Relaxed structures: VB2F8

The amount of O in VB2F8 was varied, by putting it in place of one F atom (site 3 of 3) in cells of 44, 22 and 11 atoms. In each cell the atoms and the lattice relaxed.

O substituting for F (site 3 of 3) in VB2F8 (C2/m), 3.12% O, spin-polarized, relaxed in r2SCAN+D3(BJ):
44
Lattice="0.8256 5.9508 -4.6519 0.8558 -5.9688 -4.6693 -9.4256 0.0239 0.1436" pbc="T T T"
V -7.743 0.016 -9.169
F 0.28 -1.144 -8.225
F -1.771 -0.07 -8.15
F 0.24 1.082 -8.227
B -0.496 -0.044 -7.735
F -6.496 0.09 -7.519
F -0.419 -0.032 -6.321
F -5.035 3.025 -6.316
F -5.071 -3.027 -6.179
B -1.737 2.927 -6.189
B -1.76 -2.928 -6.135
B -6.424 0.069 -6.102
F -0.442 2.929 -5.853
F -0.459 -2.964 -5.768
F -2.471 -4.159 -5.664
F -5.147 0.097 -5.694
F -2.452 4.067 -5.73
O -2.583 -1.909 -5.578
F -7.146 -1.072 -5.634
F -7.206 1.153 -5.592
F -2.48 1.845 -5.646
V -3.737 -2.908 -4.683
V 0.816 -0.037 -4.661
V -3.885 3.003 -4.569
F -5.202 -4.031 -3.589
F -5.154 -1.814 -3.577
F -0.582 1.101 -3.57
F -7.213 -2.889 -3.486
F -0.616 -1.124 -3.543
F -5.31 1.878 -3.472
F -2.632 0.025 -3.422
F -5.322 4.1 -3.433
F -7.34 2.98 -3.294
B -5.938 -2.916 -3.077
B -1.345 0.006 -3.051
F -2.698 -3.092 -2.975
B -6.047 2.978 -2.952
F -7.353 -0.035 -2.861
F -2.689 2.992 -2.905
F -1.234 0.011 -1.637
B -7.258 -0.019 -1.446
F -5.974 -0.032 -1.053
F -7.988 1.111 -0.961
F -8.015 -1.116 -0.927

O substituting for F (site 3 of 3) in VB2F8 (C2/m), 3.12% O, spin-polarized, relaxed in rVV10:
44
Lattice="0.8412 6.0183 -4.689 0.8734 -6.0348 -4.7041 -9.4737 0.0255 0.1697" pbc="T T T"
F 0.305 -1.153 -8.283
F 0.269 1.1 -8.283
F -1.775 -0.063 -8.225
B -0.492 -0.04 -7.793
F -6.482 0.087 -7.565
F -0.431 -0.029 -6.358
F -5.077 3.058 -6.331
F -5.108 -3.045 -6.215
B -1.735 -2.956 -6.169
B -1.71 2.962 -6.22
B -6.425 0.067 -6.127
F -0.408 2.965 -5.862
F -0.419 -3.002 -5.801
F -2.449 4.116 -5.763
F -2.464 -4.213 -5.708
F -7.172 -1.086 -5.658
F -5.14 0.092 -5.701
F -2.476 1.866 -5.674
O -2.568 -1.935 -5.612
F -7.226 1.167 -5.619
V -3.746 -2.943 -4.705
V 0.833 -0.035 -4.697
V -3.891 3.037 -4.592
V -8.599 -5.996 -4.526
F -5.228 -4.084 -3.585
F -5.178 -1.838 -3.577
F -0.606 -1.136 -3.566
F -0.575 1.116 -3.589
F -7.267 -2.925 -3.5
F -2.654 0.025 -3.46
F -5.331 1.901 -3.488
F -5.339 4.151 -3.461
F -7.39 3.02 -3.332
B -5.981 -2.954 -3.078
B -1.359 0.006 -3.072
F -2.67 -3.131 -2.986
B -6.088 3.018 -2.972
F -7.356 -0.03 -2.871
F -2.673 3.034 -2.934
F -1.262 0.007 -1.637
B -7.275 -0.013 -1.435
F -5.984 -0.023 -1.025
F -8.029 1.13 -0.951
F -8.054 -1.124 -0.916

O substituting for F (site 3 of 3) in VB2F8 (C2/m), 6.25% O, spin-polarized, relaxed in r2SCAN+D3(BJ):
22
Lattice="0.052 -6.0099 0.0003 -3.8625 -2.9717 -4.5837 5.4809 2.9566 -4.6681" pbc="T T T"
F 2.803 -0.13 -7.651
F -0.331 -5.968 -6.331
B 2.936 -0.068 -6.213
B -1.76 -2.913 -6.116
F 4.227 -0.057 -5.876
F 2.26 -4.948 -5.751
F -0.458 -2.942 -5.752
F 2.202 -1.162 -5.682
O -2.531 -7.901 -5.567
F -2.463 -4.145 -5.635
V -3.687 -8.899 -4.668
V 0.835 -6.028 -4.609
F 4.236 -1.883 -3.656
F 4.149 1.909 -3.666
F 2.182 -2.971 -3.577
F -0.592 -4.918 -3.499
F -0.631 -1.131 -3.492
F -2.611 -6.033 -3.31
B 3.451 -2.988 -3.156
B -1.314 -6.032 -2.994
F 2.026 -0.001 -2.973
F -1.176 -6.04 -1.551

O substituting for F (site 3 of 3) in VB2F8 (C2/m), 6.25% O, spin-polarized, relaxed in rVV10:
22
Lattice="0.0516 -6.0642 -0.0003 -3.8664 -2.9993 -4.6104 5.5212 2.9835 -4.7242" pbc="T T T"
F 2.87 -0.139 -7.721
F -0.342 -6.032 -6.37
B 2.988 -0.067 -6.266
B -1.733 -2.94 -6.158
F 4.288 -0.051 -5.909
F 2.287 -4.985 -5.808
F -0.416 -2.98 -5.794
F -2.456 -4.196 -5.684
F 2.233 -1.173 -5.728
O -2.513 -7.98 -5.602
V -3.692 -8.984 -4.694
V 0.855 -6.079 -4.652
F 4.261 -1.901 -3.688
F 4.169 1.916 -3.702
F 2.175 -2.999 -3.621
F -0.581 -4.954 -3.543
F -0.622 -1.14 -3.524
F -2.632 -6.081 -3.361
B 3.456 -3.022 -3.19
B -1.326 -6.079 -3.03
F 2.058 0.007 -3.015
F -1.199 -6.079 -1.567

O substituting for F (site 3 of 3) in VB2F8 (C2/m), 12.5% O, spin-polarized, relaxed in r2SCAN+D3(BJ):
11
Lattice="0.7468 -0.0281 -4.5383 -4.6267 -2.9724 -0.0283 -4.7184 3.1237 -0.0097" pbc="T T T"
F -5.197 -1.836 -3.523
F -5.332 2.045 -3.535
F -2.626 0.063 -3.356
F -7.404 0.011 -3.011
B -1.344 0.032 -3.003
F -1.226 -0.006 -1.568
B -7.282 0.142 -1.541
F -5.971 0.121 -1.245
O -3.367 -1.933 -1.03
F -3.345 1.906 -1.007
V -4.525 -2.902 -0.091

O substituting for F (site 3 of 3) in VB2F8 (C2/m), 12.5% O, spin-polarized, relaxed in rVV10:
11
Lattice="0.7672 -0.028 -4.5862 -4.6246 -3.0107 -0.0071 -4.714 3.1603 0.0118" pbc="T T T"
F -5.189 -1.861 -3.536
F -5.325 2.066 -3.544
F -2.651 0.063 -3.4
F -7.356 0.007 -3.007
B -1.358 0.031 -3.036
F -1.25 -0.002 -1.579
B -7.241 0.144 -1.512
F -5.918 0.126 -1.207
O -3.349 -1.964 -1.023
F -3.322 1.925 -0.999
V -4.521 -2.937 -0.071
